Crystal record: YRh2GaPb (P4/nmm)

This crystal was modelled from YRh2GaSi (P4/nmm) by replacing Si by Pb.

Method
We optimised the atoms and lattice with plane-wave PBEsol in our DFT code, keeping the symmetry. For comparison we relaxed it with the hybrid HSE06 (our DFT code) and the machine-learned potential MACE-MPA-0.

Computing times, on virtual CPUs of a shared AMD EPYC server
Method | k-points | One run
PBEsol (our DFT code) | 8×8×3 | 40 s on 1 CPU
MVS (VASP) | 8×8×3 | not given
r2SCAN (our DFT code) | 8×8×3 | 35 s on 1 CPU
HSE06 (our DFT code) | 8×8×3 | 1.8 min on 8 CPUs
MACE-MPA-0 | n/a | under 1 s on 1 CPU
One run is the wall time to compute the 10-atom cell from scratch, at fixed geometry with those k-points, plus any analysis of its bands, orbitals and charges, which differs between methods.

PBEsol: This metal's shear constants change too much with the k-mesh or smearing to give. HSE06 tends to make a metal's bands too wide and its moments too large, so a GGA is often nearer to measurement. The density of states is a broadened average over interpolated bands, and can be 20% or more from the value at the Fermi level itself. A review of the runs doubts the density of states and highest phonon at Γ from HSE06 (our DFT code), as this method may have relaxed the cell to another structure than the given one.

Structure
The crystal is tetragonal (P4/nmm). Its primitive cell in JSON:
{"lattice_angstrom": [[4.1571, 0.0, 0.0], [0.0, 4.1571, 0.0], [0.0, 0.0, 11.3289]], "species": ["Pb", "Pb", "Ga", "Ga", "Y", "Y", "Rh", "Rh", "Rh", "Rh"], "fractional": [[0.5, 0.0, 0.8563], [0.0, 0.5, 0.1437], [0.0, 0.0, 0.5], [0.5, 0.5, 0.5], [0.5, 0.0, 0.2865], [0.0, 0.5, 0.7135], [0.0, 0.0, 0.0], [0.5, 0.5, 0.0], [0.5, 0.0, 0.622], [0.0, 0.5, 0.378]]}

Stability
At 0 K, MACE-MPA-0 finds no imaginary vibration in a supercell of 40 atoms.

Properties
Property | Method and value
Formation energy (eV/atom) | PBEsol gives −0.501, HSE06 gives −0.695, MACE-MPA-0 gives −0.528
Volume per atom (Å³) | PBEsol gives 19.58, HSE06 gives 19.83, MACE-MPA-0 gives 20.47
Bulk modulus (GPa) | PBEsol gives 119, MACE-MPA-0 gives 100
Density of states at E_F (states/eV per atom) | PBEsol gives 0.64, HSE06 gives 0.55
Highest phonon at Γ (cm⁻¹) | PBEsol gives 227, HSE06 gives 243, MACE-MPA-0 gives 226

It has no band gap in PBEsol. It has none in HSE06 either.